Pb3Ge5 (Amm2)

Pb3Ge5 was modelled from Sn3Ge5 (Amm2; itself made from Ge by substitution) by replacing Sn by Pb.

Our DFT code relaxed the cell in r2SCAN, with our DFT code's soft PAW datasets, plane waves to 500 eV, Gaussian smearing of 0.1 eV. A copy was also relaxed with the hybrid HSE06 (our DFT code) and PBEsol (our DFT code).

Computing times, on virtual CPUs of a shared AMD EPYC server
Method | k-points | One run
r2SCAN (our DFT code) | 9×6×6 | 3.1 min on 1 CPU
PBEsol (our DFT code) | 9×6×6 | 1.8 min on 1 CPU
mBEEF (VASP) | 9×6×6 | not given
TPSS (VASP) | 9×6×6 | not given
HSE06 (our DFT code) | 9×6×6 | 67 s on 12 CPUs
One run is the wall time to compute the 8-atom cell from scratch, at fixed geometry with those k-points, plus any analysis of its bands, orbitals and charges, which differs between methods.

HSE06 tends to make a metal's bands too wide and its moments too large, so a GGA is often nearer to measurement. The density of states is a broadened average over interpolated bands, and can be 20% or more from the value at the Fermi level itself.

Property | Method and value
Formation energy (eV/atom) | r2SCAN gives 0.223, HSE06 gives 0.251, PBEsol gives 0.257
Volume per atom (Å³) | r2SCAN gives 29.51, HSE06 gives 29.43, PBEsol gives 29.27
Bulk modulus (GPa) | HSE06 gives 47, PBEsol gives 46
Density of states at E_F (states/eV per atom) | r2SCAN gives 0.16, HSE06 gives 0.12, PBEsol gives 0.21
Shear modulus (GPa) | HSE06 gives 26, PBEsol gives 17
Debye temperature from elasticity (K) | HSE06 gives 209, PBEsol gives 169

It has no band gap in r2SCAN, and the states at the Fermi level are mainly Ge p and Pb p. It has none in HSE06 either.

At 0 K, r2SCAN finds no imaginary vibration at the zone centre. In r2SCAN it is unstable against its elements.

data_Pb3Ge5
_symmetry_space_group_name_H-M 'Amm2'
_symmetry_Int_Tables_number 38
_cell_length_a 4.36
_cell_length_b 8.602
_cell_length_c 12.59
_cell_angle_alpha 90
_cell_angle_beta 90
_cell_angle_gamma 90
loop_
_atom_site_label
_atom_site_fract_x
_atom_site_fract_y
_atom_site_fract_z
Ge1 0 0 0.0129
Ge2 0.5 0 0.1234
Ge3 0.5 0.2497 0.2385
Ge4 0.5 0 0.6374
Pb1 0 0.2615 0.3683
Pb2 0 0 0.5127